Computed properties of PtIrSi (F-43m)

This crystal was modelled from PtNiSi (I-4m2; itself made from Pt2Si by substitution) by replacing Ni by Ir.

How was it computed?
The geometry is from PBE (GPAW, 650 eV cutoff) under symmetry constraints. Single-point runs followed with LAK (VASP). Values from the machine-learned potential SevenNet-l3i5 follow a separate relaxation.

Computing times, on virtual CPUs of a shared server
Method | k-points | One run
PBE (GPAW) | 14×14×14 | 84 s on 2 CPUs
LAK (VASP) | 14×14×14 | not given
SevenNet-l3i5 | n/a | under 1 s on 1 CPU
One run is the wall time to compute the 3-atom cell from scratch, at fixed geometry with those k-points, plus any analysis of its bands, orbitals and charges, which differs between methods.

The density of states is a broadened average over interpolated bands, and can be 20% or more from the value at the Fermi level itself. The Fermi velocity is from interpolated bands, which at times puts it 10 to 20% too low.

Where are the atoms?
The crystal is cubic (F-43m). Its primitive cell in POSCAR format:
PtIrSi
1.0
-2.0097 2.0097 2.8422
2.0097 -2.0097 2.8422
2.0097 2.0097 -2.8422
Si Ir Pt
1 1 1
Direct
0 0 0
0.25 0.75 0.5
0.75 0.25 0.5

What does the calculation predict?
Formation energy (eV/atom): PBE gives −0.632, SevenNet-l3i5 gives −0.641
Volume per atom (Å³): PBE gives 15.31, SevenNet-l3i5 gives 15.43
Bulk modulus (GPa): SevenNet-l3i5 gives 233
Density of states at E_F (states/eV per atom): PBE gives 0.31, LAK gives 0.29
Mean Fermi velocity (10⁵ m/s): PBE gives 10.0, LAK gives 10.8

It has no band gap in PBE, and the states at the Fermi level are mainly Ir d and Pt d.

What is known of its stability?
At 0 K, SevenNet-l3i5 finds no imaginary vibration in a supercell of 24 atoms.